Triclinic Li2TlGaSe2Te2 from first principles

This crystal was derived from Cu2InGaSe2Te2 (C2) by replacing Cu by Li, then rearranging the Li and In atoms into a pattern of space group P1, then replacing In by Tl.

We optimised the atoms and lattice with plane-wave PBEsol in GPAW. We then ran the hybrid HSE06 (VASP) on the result. For comparison we relaxed it with the machine-learned potential PET-OMAD-S.

Computing times, on virtual CPUs of a shared Intel Xeon server
Method | k-points | One run
PBEsol (GPAW) | 4×4×3 | 2.6 min on 6 CPUs
r2SCAN (VASP) | 4×4×3 | not given
revPBE0 (VASP) | 2×2×2 | not given
HSE06 (VASP) | 2×2×2 | not given
PET-OMAD-S | n/a | under 1 s on 1 CPU
One run is the wall time to compute the 16-atom cell from scratch, at fixed geometry with those k-points, plus any analysis of its bands, orbitals and charges, which differs between methods.

Spin-orbit coupling is left out of the properties listed below, though the crystal holds Te and Tl.

Band gap (eV): PBEsol gives 0.00, HSE06 gives 0.49
Formation energy (eV/atom): PBEsol gives −0.577, PET-OMAD-S gives −0.579
Volume per atom (Å³): PBEsol gives 27.90, PET-OMAD-S gives 27.77
Bulk modulus (GPa): PET-OMAD-S gives 28

It has no band gap in PBEsol. revPBE0 typically makes a semiconductor's gap 0.6 eV too wide. The hybrid revPBE0 in the program VASP disagrees on the band gap, giving 1.19 eV.

At 0 K, PET-OMAD-S finds no imaginary vibration at the zone centre.

The crystal is triclinic (P1). Its primitive cell in extended XYZ format, in Å:
16
Lattice="4.2149 -6.0193 0.0518 4.2632 6.0528 0.0646 -0.2251 0.0086 8.7197" pbc="T T T"
Li 8.34 -0.011 0.158
Li 4.258 -0.252 4.423
Li 2.273 -2.643 2.094
Li 4.158 -0.109 8.767
Tl 6.077 -2.913 6.754
Tl 8.184 0.119 4.382
Ga 6.239 -2.71 2.242
Ga 1.984 -2.944 6.598
Se 4.153 4.517 2.223
Se 3.875 -1.367 6.596
Se 4.369 -1.292 2.227
Se 4.202 4.634 6.625
Te 5.994 1.844 4.382
Te 2.149 1.486 0.294
Te 6.079 1.743 8.778
Te 2.172 1.573 4.264